Relaxed structures from a DFT study of interstitial H in BN (F-43m)

They can include metastable forms and reference structures, such as a clean host or a free molecule. Learned potentials proposed many of the starting structures, and made any amorphous part.

A periodic cell (B64HN64, charge +1), relaxed in r2SCAN:
129
Lattice="-7.2194 0 7.2194 0 7.2194 7.2194 -7.2194 7.2194 0" pbc="T T T"
B -1.82 1.804 0.015
B -3.607 3.605 0.006
B -1.808 0.008 1.809
B -3.612 1.802 1.81
B -1.81 3.612 1.811
B -3.611 5.409 1.807
B -5.401 7.201 1.821
B -7.214 9.087 1.881
N -2.707 2.703 2.707
N -4.514 4.507 2.705
N -6.32 6.316 2.699
N -8.112 8.125 2.709
B -5.41 1.802 3.607
B -7.214 3.605 3.613
B -3.612 3.605 3.609
B -9.018 5.414 3.616
B -5.414 5.408 3.61
B -1.813 5.405 3.601
B -10.824 7.22 3.614
B -7.216 7.218 3.616
B -3.613 7.213 3.607
B -9.027 9.024 3.616
B -5.408 9.027 3.625
B -7.22 10.838 3.623
N -4.512 2.703 4.511
N -6.316 4.509 4.511
N -2.711 4.506 4.508
N -8.117 6.316 4.514
N -4.515 6.313 4.507
N -9.924 8.12 4.514
N -6.314 8.12 4.514
N -8.122 9.924 4.512
B -5.409 0.008 5.41
B -9.017 3.609 5.421
B -5.41 3.611 5.411
B -10.823 5.413 5.421
B -7.215 5.413 5.418
B -3.62 5.404 5.407
B -0.013 5.377 5.385
B -9.02 7.218 5.419
B -5.414 7.215 5.417
B -1.838 7.192 5.382
B -10.824 9.024 5.413
B -7.219 9.02 5.418
B -3.609 9.02 5.42
B -9.03 10.817 5.41
B -5.41 10.823 5.421
N -6.309 2.704 6.324
N -8.117 4.51 6.321
N -4.512 4.509 6.316
N -9.924 6.316 6.321
N -6.314 6.315 6.318
N -2.716 6.305 6.31
N -11.73 8.125 6.325
N -8.119 8.119 6.319
N -4.51 8.117 6.317
N -9.926 9.924 6.317
N -6.315 9.921 6.317
N -8.127 11.717 6.31
B -0.173 6.973 7.041
B -7.214 3.617 7.225
B -9.021 5.414 7.224
B -5.412 5.414 7.221
B -1.835 5.377 7.207
B -10.823 7.218 7.223
B -7.217 7.216 7.222
B -3.616 7.214 7.22
B -9.021 9.02 7.221
B -5.414 9.018 7.222
B -12.563 9.084 7.225
B -10.817 10.837 7.22
B -7.219 10.815 7.22
B -5.408 12.612 7.229
H -6.983 1.021 7.499
N -8.114 2.705 8.13
N -9.927 4.51 8.123
N -6.312 4.513 8.126
N -11.739 6.317 8.119
N -8.12 6.315 8.124
N -4.509 6.314 8.123
N -9.925 8.12 8.124
N -6.315 8.117 8.123
N -2.706 8.116 8.122
N -8.12 9.922 8.123
N -4.51 9.921 8.122
N -11.7 9.954 8.13
N -9.924 11.729 8.124
N -6.316 11.721 8.121
N -8.132 13.51 8.114
N -13.449 8.249 8.211
B -7.219 5.415 9.027
B -9.023 7.216 9.025
B -5.413 7.217 9.026
B -10.815 9.027 9.031
B -7.217 9.018 9.025
B -12.622 10.848 9.036
B -9.018 10.822 9.028
B -5.412 10.819 9.027
B -10.825 12.637 9.029
B -7.21 12.612 9.03
N -8.123 4.51 9.927
N -9.931 6.313 9.923
N -6.315 6.314 9.929
N -11.731 8.123 9.927
N -8.12 8.117 9.928
N -4.51 8.117 9.928
N -9.919 9.925 9.933
N -6.316 9.921 9.928
N -11.722 11.739 9.934
N -8.118 11.727 9.928
N -9.917 13.538 9.927
N -13.526 9.956 9.959
B -7.219 7.214 10.823
B -9.019 9.02 10.831
B -10.822 10.829 10.837
B -12.629 12.637 10.833
N -8.128 6.305 11.722
N -9.93 8.116 11.727
N -6.315 8.116 11.732
N -11.724 9.925 11.738
N -8.116 9.919 11.738
N -13.533 11.729 11.733
N -9.921 11.73 11.736
N -11.729 13.538 11.739
B -7.205 9.022 12.62
N -8.132 8.093 13.525
N -9.919 9.92 13.541
N -11.728 11.727 13.539
N -13.54 13.51 13.524

A periodic cell (B64HN64, charge -1), relaxed in r2SCAN:
129
Lattice="-7.2194 0 7.2194 0 7.2194 7.2194 -7.2194 7.2194 0" pbc="T T T"
B -5.442 5.441 0.015
B -7.094 7.091 0.125
H -6.348 6.345 0.875
B -7.203 5.441 1.776
B -5.443 7.205 1.776
N -2.71 2.708 2.703
N -4.516 4.514 2.702
N -8.124 8.122 2.703
N -6.32 6.32 2.757
B -1.806 1.803 3.605
B -3.615 3.613 3.606
B -5.421 5.418 3.618
B -7.221 7.219 3.617
N -4.515 2.709 4.508
N -6.321 4.51 4.513
N -2.71 4.513 4.508
N -8.128 6.317 4.513
N -4.513 6.319 4.512
N -9.93 8.123 4.507
N -6.32 8.127 4.512
N -8.124 9.927 4.507
B -3.614 1.804 5.414
B -5.421 3.61 5.412
B -1.806 3.612 5.413
B -7.224 5.413 5.412
B -3.612 5.42 5.411
B -9.028 7.217 5.411
B -5.416 7.223 5.412
B -7.22 9.025 5.411
N -6.319 2.714 6.31
N -8.125 4.512 6.313
N -4.515 4.514 6.313
N -9.925 6.318 6.309
N -6.32 6.318 6.313
N -2.717 6.317 6.309
N -11.734 8.123 6.312
N -8.125 8.122 6.313
N -4.514 8.123 6.313
N -9.929 9.928 6.312
N -6.319 9.923 6.309
N -8.126 11.732 6.313
B -5.419 1.824 7.221
B -7.223 3.608 7.216
B -3.612 3.609 7.221
B -9.027 5.414 7.215
B -5.417 5.414 7.217
B -1.826 5.417 7.221
B -10.822 7.22 7.219
B -7.222 7.221 7.217
B -3.61 7.221 7.216
B -9.029 9.027 7.219
B -5.416 9.026 7.215
B -7.222 10.819 7.218
N -8.128 2.715 8.118
N -9.925 4.51 8.117
N -6.319 4.513 8.119
N -11.681 6.321 8.117
N -8.125 6.318 8.117
N -4.515 6.316 8.118
N -9.924 8.126 8.118
N -6.319 8.122 8.118
N -2.716 8.126 8.118
N -13.52 8.207 8.134
N -11.727 9.935 8.119
N -8.129 9.923 8.118
N -4.512 9.923 8.117
N -9.938 11.726 8.117
N -6.323 11.678 8.115
N -8.208 13.517 8.136
B -7.218 1.823 9.019
B -9.028 3.609 9.018
B -5.415 3.61 9.024
B -10.822 5.419 9.019
B -7.222 5.415 9.022
B -3.612 5.412 9.025
B -9.027 7.222 9.024
B -5.416 7.219 9.023
B -1.825 7.216 9.019
B -10.833 9.023 9.027
B -7.224 9.026 9.023
B -3.611 9.025 9.018
B -9.027 10.832 9.027
B -5.422 10.82 9.019
N -8.125 4.513 9.922
N -9.925 6.318 9.925
N -6.319 6.317 9.922
N -11.727 8.124 9.929
N -8.124 8.123 9.923
N -4.516 8.123 9.922
N -13.539 9.935 9.93
N -9.929 9.926 9.924
N -6.321 9.923 9.926
N -11.734 11.731 9.924
N -8.127 11.726 9.928
N -9.937 13.537 9.929
B -7.219 3.61 10.828
B -9.028 5.419 10.828
B -5.415 5.413 10.827
B -10.831 7.226 10.827
B -7.224 7.221 10.83
B -3.612 7.216 10.827
B -12.632 9.024 10.825
B -9.028 9.025 10.832
B -5.421 9.026 10.829
B -10.83 10.828 10.829
B -7.228 10.83 10.827
B -9.026 12.63 10.825
N -8.128 6.317 11.722
N -9.929 8.122 11.729
N -6.32 8.126 11.721
N -11.733 9.927 11.728
N -8.124 9.927 11.728
N -13.539 11.725 11.72
N -9.929 11.731 11.729
N -11.728 13.537 11.72
B -7.219 5.417 12.615
B -9.014 7.23 12.646
B -5.42 7.217 12.615
B -10.828 9.026 12.631
B -7.232 9.011 12.646
B -12.632 10.832 12.633
B -9.028 10.825 12.631
B -10.834 12.631 12.633
N -13.521 13.519 13.449
N -8.129 8.126 13.527
N -9.929 9.927 13.534
N -11.729 11.727 13.53
B -9.012 9.01 14.427
B -10.832 10.83 14.431

A periodic cell (B64HN64, atomic moments summing to 0.7 μB), relaxed in r2SCAN:
129
Lattice="-7.2194 0 7.2194 0 7.2194 7.2194 -7.2194 7.2194 0" pbc="T T T"
H -6.327 6.325 0.893
B -1.807 3.61 1.803
N -2.709 2.707 2.704
N -4.513 4.511 2.706
N -6.319 6.316 2.739
N -8.124 8.122 2.705
B -1.807 1.805 3.609
B -3.611 3.608 3.609
B -0.002 3.609 3.609
B -5.413 5.411 3.619
B -1.807 5.415 3.608
B -7.224 7.222 3.618
B -3.61 7.219 3.609
B -5.417 9.026 3.61
N -4.514 2.707 4.509
N -6.319 4.51 4.511
N -2.709 4.512 4.509
N -8.126 6.317 4.512
N -4.512 6.317 4.512
N -9.928 8.122 4.51
N -6.319 8.124 4.512
N -8.124 9.926 4.509
B -3.611 1.805 5.413
B -5.417 3.61 5.413
B -1.807 3.609 5.413
B -7.222 5.414 5.414
B -3.612 5.415 5.413
B -9.026 7.219 5.413
B -5.416 7.219 5.414
B -1.809 7.22 5.41
B -7.221 9.024 5.413
B -3.611 9.025 5.412
B -5.417 10.828 5.411
N -6.319 2.71 6.311
N -8.124 4.512 6.314
N -4.514 4.512 6.314
N -9.926 6.317 6.312
N -6.32 6.317 6.314
N -2.712 6.318 6.311
N -11.733 8.122 6.313
N -8.124 8.122 6.314
N -4.514 8.122 6.313
N -9.928 9.926 6.314
N -6.319 9.924 6.312
N -8.125 11.731 6.313
B -5.414 1.816 7.215
B -7.222 3.611 7.217
B -3.611 3.609 7.218
B -9.025 5.414 7.218
B -5.416 5.414 7.217
B -1.819 5.412 7.215
B -10.82 7.222 7.215
B -7.222 7.22 7.217
B -3.613 7.22 7.217
B -9.026 9.025 7.218
B -5.416 9.023 7.218
B -1.809 9.027 7.217
B -7.224 10.819 7.215
B -3.611 10.828 7.218
N -8.127 2.71 8.119
N -9.926 4.51 8.119
N -6.319 4.513 8.118
N -11.699 6.317 8.119
N -8.123 6.317 8.119
N -4.515 6.317 8.118
N -9.926 8.124 8.119
N -6.319 8.121 8.119
N -2.712 8.125 8.118
N -13.538 8.159 8.118
N -11.731 9.93 8.119
N -8.125 9.924 8.119
N -4.512 9.924 8.119
N -9.932 11.729 8.119
N -6.319 11.697 8.119
N -8.161 13.536 8.118
B -7.224 1.815 9.025
B -5.416 3.611 9.023
B -10.821 5.412 9.026
B -7.222 5.414 9.023
B -3.613 5.414 9.023
B -12.631 7.223 9.028
B -9.025 7.22 9.023
B -5.416 7.22 9.023
B -1.818 7.222 9.025
B -10.829 9.026 9.023
B -7.222 9.023 9.023
B -3.612 9.024 9.023
B -9.028 10.827 9.022
B -5.414 10.819 9.026
B -7.226 12.629 9.028
N -8.124 4.512 9.924
N -9.926 6.317 9.925
N -6.319 6.317 9.923
N -11.729 8.126 9.928
N -8.124 8.122 9.924
N -4.514 8.122 9.924
N -13.539 9.93 9.926
N -9.929 9.927 9.924
N -6.319 9.924 9.925
N -11.733 11.731 9.923
N -8.129 11.727 9.928
N -9.932 13.537 9.926
B -5.416 5.414 10.826
B -7.222 7.22 10.827
B -3.611 7.219 10.828
B -9.027 9.025 10.828
B -5.417 9.025 10.828
B -10.831 10.829 10.828
B -7.221 10.828 10.829
B -9.028 12.634 10.829
N -8.127 6.317 11.725
N -9.93 8.121 11.727
N -6.319 8.125 11.725
N -11.734 9.927 11.729
N -8.124 9.927 11.728
N -13.539 11.729 11.725
N -9.929 11.732 11.728
N -11.731 13.537 11.725
B -7.224 5.412 12.622
B -5.414 7.222 12.621
B -7.222 9.027 12.63
B -9.027 10.829 12.632
B -10.829 12.635 12.63
N -8.129 8.126 13.528
N -9.929 9.928 13.534
N -11.729 11.727 13.528
N -13.539 13.537 13.496
B -7.226 7.224 14.433
B -12.631 12.628 14.433

A periodic cell (B64HN64, charge +1), relaxed in r2SCAN:
129
Lattice="-7.2194 0 7.2194 0 7.2194 7.2194 -7.2194 7.2194 0" pbc="T T T"
B -1.802 3.596 1.818
B -3.606 5.393 1.813
B -5.403 7.197 1.819
N -2.703 2.682 2.713
N -4.505 4.49 2.712
N -6.316 6.292 2.716
N -8.151 8.064 2.8
H -7.373 8.714 2.961
B -3.607 3.592 3.619
B -5.4 5.386 3.619
B -1.802 5.396 3.615
B -3.6 7.196 3.616
B -5.383 8.991 3.619
B -7.223 10.826 3.616
B -7.2 7.115 3.678
B -9.082 9.015 3.664
N -4.505 2.686 4.515
N -6.308 4.489 4.515
N -2.701 4.492 4.515
N -8.117 6.272 4.537
N -4.504 6.292 4.514
N -9.938 8.096 4.532
N -6.309 8.088 4.52
N -8.123 9.904 4.516
B -5.402 3.591 5.414
B -7.209 5.38 5.432
B -3.6 5.394 5.42
B -9.025 7.192 5.437
B -5.398 7.189 5.429
B -1.799 7.196 5.412
B -10.831 9.005 5.427
B -7.215 9 5.434
B -3.603 8.998 5.417
B -9.023 10.814 5.425
B -5.413 10.803 5.419
B -7.215 12.612 5.417
N -6.306 2.69 6.313
N -8.114 4.489 6.321
N -4.502 4.494 6.318
N -9.925 6.291 6.327
N -6.305 6.295 6.32
N -2.697 6.296 6.319
N -11.726 8.101 6.319
N -8.116 8.098 6.322
N -4.502 8.098 6.322
N -9.919 9.906 6.321
N -6.313 9.902 6.322
N -8.116 11.711 6.319
B -7.203 3.609 7.2
B -9.019 5.393 7.229
B -5.4 5.4 7.221
B -10.825 7.197 7.229
B -7.21 7.197 7.229
B -3.602 7.194 7.221
B -12.607 9.012 7.199
B -9.017 9.003 7.228
B -5.407 8.998 7.228
B -1.803 8.997 7.204
B -10.816 10.813 7.22
B -7.215 10.806 7.226
B -3.608 10.805 7.225
B -9.018 12.609 7.219
B -5.411 12.61 7.224
B -7.215 14.413 7.204
N -8.112 2.693 8.109
N -9.92 4.486 8.128
N -6.305 4.496 8.117
N -11.734 6.295 8.129
N -8.115 6.294 8.125
N -4.5 6.298 8.124
N -13.524 8.106 8.107
N -9.922 8.1 8.124
N -6.31 8.099 8.126
N -2.69 8.101 8.125
N -11.719 9.908 8.117
N -8.115 9.904 8.125
N -4.505 9.902 8.126
N -9.917 11.713 8.124
N -6.311 11.71 8.126
N -8.11 13.521 8.123
B -7.113 1.892 8.849
B -7.21 5.399 9.025
B -9.018 7.199 9.029
B -5.408 7.197 9.027
B -10.817 9.002 9.026
B -7.213 9.001 9.029
B -3.609 9 9.031
B -12.601 10.831 9.007
B -9.015 10.806 9.027
B -5.408 10.806 9.032
B -10.819 12.615 9.025
B -7.213 12.604 9.029
B -9.035 14.39 8.99
N -8.114 4.491 9.925
N -9.921 6.296 9.929
N -6.311 6.295 9.926
N -11.726 8.1 9.93
N -8.115 8.099 9.928
N -4.505 8.098 9.928
N -13.52 9.913 9.91
N -9.919 9.904 9.926
N -6.31 9.903 9.929
N -11.72 11.712 9.925
N -8.115 11.708 9.929
N -9.909 13.521 9.929
B -7.213 7.198 10.832
B -9.017 8.999 10.831
B -5.408 9.003 10.832
B -10.82 10.805 10.831
B -7.211 10.804 10.833
B -12.629 12.614 10.829
B -9.018 12.6 10.837
B -10.831 14.416 10.836
N -8.115 6.294 11.731
N -9.923 8.097 11.73
N -6.309 8.1 11.731
N -11.728 9.902 11.729
N -8.114 9.903 11.731
N -13.532 11.706 11.728
N -9.924 11.706 11.733
N -11.728 13.511 11.731
B -7.211 9.001 12.631
B -9.016 10.804 12.634
B -10.827 12.61 12.64
B -12.629 14.417 12.635
N -8.114 8.098 13.534
N -9.921 9.903 13.536
N -11.729 11.707 13.538
N -13.528 13.512 13.537

A periodic cell (B64HN64, charge +1), relaxed in r2SCAN:
129
Lattice="-7.2194 0 7.2194 0 7.2194 7.2194 -7.2194 7.2194 0" pbc="T T T"
B -1.818 3.619 1.812
B -3.598 5.402 1.81
B -5.372 7.137 1.835
B -0.109 1.85 1.855
N -2.709 2.706 2.708
N -4.509 4.509 2.707
N -6.313 6.307 2.709
N -8.133 8.119 2.712
B -1.817 1.808 3.622
B -3.609 3.609 3.611
B -0.012 3.624 3.627
B -5.409 5.402 3.619
B -1.804 5.414 3.614
B -7.217 7.214 3.619
B -3.597 7.209 3.62
B -5.413 9.019 3.635
N -4.509 2.705 4.509
N -6.316 4.509 4.511
N -2.706 4.511 4.511
N -8.12 6.314 4.51
N -4.509 6.314 4.512
N -9.925 8.118 4.51
N -6.316 8.119 4.511
N -8.123 9.926 4.513
B -3.597 1.806 5.403
B -5.407 3.616 5.404
B -1.804 3.611 5.417
B -7.216 5.413 5.416
B -3.607 5.412 5.415
B -0.003 5.411 5.414
B -9.02 7.218 5.417
B -5.412 7.215 5.419
B -1.808 7.213 5.412
B -7.219 9.023 5.42
B -3.609 9.02 5.418
B -5.415 10.826 5.419
N -6.313 2.708 6.307
N -8.119 4.507 6.316
N -4.509 4.511 6.315
N -9.925 6.313 6.314
N -6.315 6.315 6.315
N -2.707 6.316 6.317
N -11.72 8.118 6.302
N -8.119 8.12 6.316
N -4.511 8.118 6.315
N -9.923 9.926 6.314
N -6.317 9.924 6.316
N -8.12 11.732 6.317
B -5.367 1.834 7.133
B -7.216 3.616 7.218
B -3.596 3.619 7.212
B -9.021 5.413 7.22
B -5.412 5.418 7.217
B -1.806 5.411 7.216
B -10.816 7.215 7.218
B -7.216 7.218 7.221
B -3.612 7.217 7.22
B -0.04 7.185 7.184
B -9.018 9.023 7.218
B -5.413 9.021 7.22
B -1.817 9.021 7.219
B -7.218 10.825 7.22
B -3.611 10.823 7.22
B -5.412 12.622 7.221
N -8.132 2.711 8.12
N -9.925 4.509 8.119
N -6.317 4.513 8.119
N -11.721 6.303 8.12
N -8.12 6.314 8.12
N -4.512 6.315 8.12
N -13.501 8.123 8.129
N -9.923 8.118 8.119
N -6.316 8.121 8.119
N -2.709 8.12 8.121
N -11.727 9.928 8.111
N -8.12 9.924 8.119
N -4.512 9.925 8.121
N -9.923 11.732 8.119
N -6.315 11.728 8.12
N -8.116 13.541 8.122
H -13.023 8.808 8.768
B -5.413 3.636 9.021
B -7.22 5.419 9.026
B -3.609 5.415 9.022
B -9.018 7.215 9.025
B -5.415 7.22 9.023
B -1.817 7.215 9.024
B -10.807 9.019 9.022
B -7.218 9.021 9.024
B -3.614 9.023 9.025
B -9.02 10.825 9.022
B -5.413 10.824 9.026
B -7.217 12.622 9.025
N -8.122 4.512 9.927
N -9.923 6.313 9.927
N -6.315 6.315 9.924
N -11.727 8.111 9.928
N -8.121 8.119 9.925
N -4.512 8.12 9.924
N -13.546 9.93 9.93
N -9.926 9.923 9.924
N -6.316 9.924 9.924
N -11.732 11.73 9.924
N -8.121 11.728 9.924
N -9.926 13.533 9.924
B -5.415 5.417 10.83
B -7.218 7.218 10.826
B -3.611 7.218 10.826
B -9.02 9.02 10.829
B -5.413 9.023 10.825
B -10.827 10.827 10.828
B -7.217 10.824 10.827
B -9.023 12.63 10.828
N -8.119 6.317 11.732
N -9.923 8.119 11.733
N -6.315 8.119 11.728
N -11.731 9.924 11.729
N -8.121 9.923 11.73
N -13.535 11.732 11.734
N -9.926 11.728 11.728
N -11.73 13.534 11.729
B -5.412 7.217 12.623
B -7.216 9.022 12.623
B -9.023 10.827 12.632
B -10.828 12.63 12.632
N -8.117 8.123 13.538
N -9.925 9.923 13.534
N -11.73 11.729 13.535
N -13.533 13.543 13.542

A periodic cell (B64HN64, atomic moments summing to 0.7 μB), relaxed in r2SCAN:
129
Lattice="-7.2194 0 7.2194 0 7.2194 7.2194 -7.2194 7.2194 0" pbc="T T T"
B -1.804 3.607 1.805
B -3.612 5.416 1.804
N -2.708 2.705 2.704
N -4.516 4.513 2.703
N -6.314 6.33 2.7
N -8.109 8.125 2.7
B -1.803 1.804 3.608
B -7.219 3.612 3.612
B -3.613 3.608 3.608
B -9.02 5.42 3.612
B -5.417 5.417 3.608
B -1.81 5.41 3.6
B -10.828 7.22 3.612
B -7.215 7.224 3.609
N -4.515 2.705 4.511
N -6.317 4.512 4.511
N -2.713 4.507 4.506
N -8.119 6.321 4.512
N -4.516 6.317 4.508
N -9.927 8.123 4.51
N -6.313 8.127 4.512
N -8.123 9.924 4.508
B -3.612 1.804 5.417
B -9.02 3.612 5.42
B -5.416 3.608 5.417
B -1.81 3.599 5.41
B -10.828 5.419 5.42
B -7.217 5.417 5.416
B -3.621 5.41 5.409
B -0.006 5.385 5.385
B -9.023 7.223 5.417
B -5.414 7.221 5.415
B -1.836 7.214 5.385
B -7.219 9.025 5.415
B -3.607 9.026 5.42
B -5.413 10.833 5.42
N -6.314 2.703 6.329
N -8.118 4.514 6.319
N -4.515 4.511 6.315
N -9.925 6.321 6.319
N -6.315 6.319 6.317
N -2.728 6.306 6.306
N -11.737 8.126 6.328
N -8.121 8.124 6.317
N -4.512 8.123 6.317
N -9.929 9.924 6.314
N -6.317 9.928 6.316
N -8.132 11.712 6.306
B -0.283 6.938 6.94
B -10.828 3.612 7.221
B -7.215 3.609 7.224
B -9.023 5.416 7.222
B -5.414 5.415 7.221
B -1.835 5.385 7.214
B -10.831 7.224 7.225
B -7.219 7.22 7.221
B -3.614 7.215 7.216
B -9.025 9.025 7.221
B -5.415 9.025 7.22
B -1.802 9.016 7.221
B -12.583 9.075 7.249
B -10.822 10.837 7.224
B -7.224 10.825 7.216
B -5.423 12.638 7.221
H -13.976 7.699 7.682
N -8.109 2.702 8.124
N -9.926 4.512 8.121
N -6.313 4.515 8.125
N -11.737 6.33 8.124
N -8.121 6.319 8.122
N -4.512 6.318 8.121
N -9.925 8.127 8.125
N -6.317 8.123 8.121
N -2.707 8.119 8.118
N -8.122 9.927 8.121
N -4.512 9.927 8.119
N -11.697 9.962 8.132
N -9.937 11.722 8.121
N -6.32 11.733 8.118
N -8.17 13.488 8.112
N -13.366 8.294 8.29
B -7.219 5.415 9.025
B -3.607 5.419 9.027
B -9.025 7.22 9.026
B -5.415 7.22 9.025
B -1.802 7.22 9.016
B -10.81 9.038 9.038
B -7.22 9.025 9.025
B -3.61 9.024 9.023
B -12.62 10.849 9.039
B -9.021 10.832 9.027
B -5.416 10.829 9.024
B -7.219 12.637 9.017
B -12.586 7.249 9.072
B -14.41 9.075 9.075
N -8.124 4.511 9.923
N -9.929 6.316 9.923
N -6.316 6.318 9.926
N -8.121 8.123 9.926
N -4.512 8.121 9.925
N -9.915 9.935 9.934
N -6.318 9.927 9.926
N -11.723 11.744 9.935
N -8.118 11.737 9.926
N -9.922 13.542 9.926
N -11.697 8.132 9.96
N -13.526 9.962 9.96
B -5.413 5.42 10.833
B -10.822 7.224 10.837
B -7.224 7.215 10.826
B -12.621 9.038 10.849
B -9.02 9.026 10.833
B -5.416 9.023 10.83
B -14.436 10.837 10.837
B -10.821 10.838 10.838
N -8.132 6.308 11.711
N -9.937 8.123 11.721
N -6.32 8.12 11.732
N -11.723 9.936 11.742
N -8.117 9.928 11.736
N -13.535 11.722 11.721
N -9.921 11.738 11.736
N -11.731 13.541 11.736
B -5.423 7.221 12.638
B -7.219 9.016 12.638
N -8.17 8.113 13.487
N -9.922 9.927 13.54
N -11.732 11.737 13.54
N -13.546 13.489 13.488

A periodic cell (B64HN64, atomic moments summing to 0.7 μB), relaxed in r2SCAN:
129
Lattice="-7.2194 0 7.2194 0 7.2194 7.2194 -7.2194 7.2194 0" pbc="T T T"
B -0.018 1.795 1.793
B -1.81 3.582 1.782
B -5.434 7.213 1.806
N -2.723 2.7 2.691
N -4.518 4.514 2.693
N -6.338 6.315 2.7
N -8.143 8.116 2.695
B -1.825 1.8 3.601
B -3.626 3.607 3.596
B -0.011 3.594 3.597
B -5.434 5.418 3.601
B -7.246 7.219 3.606
B -5.465 9.049 3.608
B -3.896 7.482 3.872
N -4.53 2.701 4.497
N -6.334 4.505 4.496
N -2.726 4.514 4.487
N -8.143 6.31 4.501
N -9.947 8.115 4.499
N -6.361 8.128 4.512
N -8.146 9.925 4.503
N -4.584 6.326 4.552
B -3.63 1.797 5.403
B -5.431 3.603 5.401
B -1.829 3.608 5.405
B -7.238 5.407 5.401
B -3.633 5.419 5.403
B -0.025 5.411 5.404
B -9.045 7.214 5.405
B -5.466 7.221 5.437
B -1.835 7.214 5.402
B -7.252 9.025 5.413
B -3.64 9.053 5.439
B -5.443 10.836 5.413
N -6.332 2.696 6.3
N -8.134 4.497 6.293
N -4.529 4.507 6.301
N -9.942 6.307 6.303
N -6.346 6.311 6.313
N -2.732 6.315 6.305
N -11.749 8.113 6.305
N -8.147 8.117 6.309
N -4.545 8.128 6.329
N -9.95 9.92 6.305
N -6.344 9.928 6.313
N -8.146 11.729 6.307
B -5.431 1.795 7.21
B -7.232 3.594 7.202
B -3.63 3.604 7.208
B -9.03 5.394 7.189
B -5.432 5.407 7.207
B -1.828 5.41 7.211
B -10.845 7.209 7.211
B -7.231 7.21 7.201
B -3.635 7.218 7.215
B -0.02 7.213 7.209
B -9.048 9.018 7.213
B -5.443 9.025 7.224
B -1.824 9.013 7.206
B -7.243 10.826 7.215
B -3.627 10.817 7.204
B -5.433 12.632 7.214
N -8.135 2.688 8.1
N -9.936 4.47 8.074
N -6.326 4.497 8.101
N -11.738 6.309 8.117
N -8.103 6.299 8.072
N -4.533 6.31 8.11
N -13.553 8.111 8.11
N -9.945 8.102 8.116
N -6.342 8.117 8.116
N -2.728 8.116 8.11
N -11.748 9.917 8.11
N -8.147 9.92 8.115
N -4.534 9.924 8.115
N -9.949 11.726 8.111
N -6.337 11.73 8.113
N -8.143 13.532 8.111
B -5.432 3.601 9.013
B -10.813 5.36 8.964
B -7.219 5.394 9.001
B -3.631 5.409 9.015
B -8.992 7.183 8.959
B -5.435 7.213 9.015
B -1.826 7.214 9.015
B -10.851 9.017 9.024
B -7.244 9.017 9.018
B -3.63 9.019 9.015
B -9.048 10.823 9.017
B -5.433 10.827 9.018
B -7.241 12.629 9.017
N -9.762 6.129 9.731
N -8.103 4.467 9.904
N -6.336 6.306 9.91
N -8.152 8.104 9.914
N -4.532 8.115 9.914
N -11.802 8.166 9.929
N -13.564 9.927 9.915
N -9.952 9.92 9.919
N -6.336 9.921 9.918
N -11.753 11.725 9.914
N -8.144 11.726 9.917
N -9.947 13.531 9.915
H -10.372 6.743 10.344
B -8.993 5.354 10.788
B -5.436 5.408 10.819
B -7.243 7.209 10.814
B -3.631 7.213 10.82
B -9.057 9.016 10.822
B -5.434 9.016 10.819
B -10.855 10.829 10.825
B -7.24 10.821 10.819
B -9.046 12.628 10.821
N -8.15 6.31 11.706
N -6.339 8.111 11.716
N -11.765 9.945 11.731
N -8.143 9.916 11.717
N -13.561 11.73 11.721
N -9.947 11.725 11.721
N -11.752 13.528 11.72
N -9.963 8.17 11.774
B -5.434 7.212 12.623
B -7.238 9.013 12.62
B -9.043 10.82 12.621
B -10.849 12.628 12.625
N -8.143 8.11 13.519
N -9.948 9.931 13.535
N -11.754 11.73 13.528
N -13.557 13.531 13.524
